Relaxed structures: Zn3S2Se

Films of Zn3S2Se with (010) faces were cut to different thicknesses. Each has the bulk's composition, and bare surfaces. Indices refer to the conventional cell of the ordered crystal (Imm2). On the cubic axes of the simpler crystal in which S and Se aren't told apart, (010) is of the type {110}. The in-plane lattice was held at the bulk's, and all atoms relaxed.

The (010) surface of Zn3S2Se (Imm2), 5.8 Å film, relaxed in r2SCAN (VASP):
6
Lattice="3.875 0 0 0 5.4737 0 0 0 16.9897" pbc="T T F"
S 0 1.406 6.442
Zn 1.938 2.477 6.887
Zn 0 0.282 8.495
Se 1.938 4.267 8.495
Zn 1.938 2.477 10.103
S 0 1.406 10.548

The (010) surface of Zn3S2Se (Imm2), 5.8 Å film, relaxed in PBEsol (GPAW):
6
Lattice="3.8502 0 0 0 5.4434 0 0 0 16.9897" pbc="T T F"
S 0 1.388 6.438
Zn 1.925 2.461 6.903
Zn 0 0.297 8.495
Se 1.925 4.253 8.495
Zn 1.925 2.461 10.087
S 0 1.388 10.552

The (010) surface of Zn3S2Se (Imm2), 11.6 Å film, relaxed in r2SCAN (VASP):
12
Lattice="3.875 0 0 0 5.4737 0 0 0 22.7677" pbc="T T F"
S 0 1.359 6.396
Zn 1.938 2.402 6.912
Zn 0 0.176 8.382
Se 1.938 4.183 8.506
S 0 1.434 10.396
Zn 1.938 2.762 10.521
Zn 0 0.025 12.247
S 1.938 4.17 12.372
Se 0 1.446 14.262
Zn 1.938 2.913 14.386
Zn 0 5.139 15.856
S 1.938 4.096 16.372

The (010) surface of Zn3S2Se (Imm2), 17.3 Å film, relaxed in r2SCAN (VASP):
18
Lattice="3.875 0 0 0 5.4737 0 0 0 28.5457" pbc="T T F"
S 0 1.338 6.377
Zn 1.938 2.379 6.891
Zn 0 0.157 8.363
Se 1.938 4.163 8.481
S 0 1.407 10.384
Zn 1.938 2.733 10.489
Zn 0 0.005 12.249
S 1.938 4.157 12.325
Se 0 1.4 14.273
Zn 1.938 2.869 14.273
S 1.938 4.157 16.22
Zn 0 0.005 16.296
Zn 1.938 2.733 18.057
S 0 1.407 18.162
Se 1.938 4.163 20.065
Zn 0 0.157 20.182
Zn 1.938 2.379 21.654
S 0 1.338 22.168

The (010) surface of Zn3S2Se (Imm2), 17.3 Å film, relaxed in PBEsol (GPAW):
18
Lattice="3.8502 0 0 0 5.4434 0 0 0 28.5457" pbc="T T F"
S 0 1.316 6.409
Zn 1.925 2.357 6.944
Zn 0 0.163 8.402
Se 1.925 4.143 8.518
S 0 1.402 10.407
Zn 1.925 2.721 10.509
Zn 0 0.008 12.264
S 1.925 4.136 12.337
Se 0 1.394 14.273
Zn 1.925 2.857 14.273
S 1.925 4.136 16.208
Zn 0 0.008 16.282
Zn 1.925 2.721 18.037
S 0 1.402 18.139
Se 1.925 4.143 20.028
Zn 0 0.163 20.144
Zn 1.925 2.357 21.601
S 0 1.316 22.136
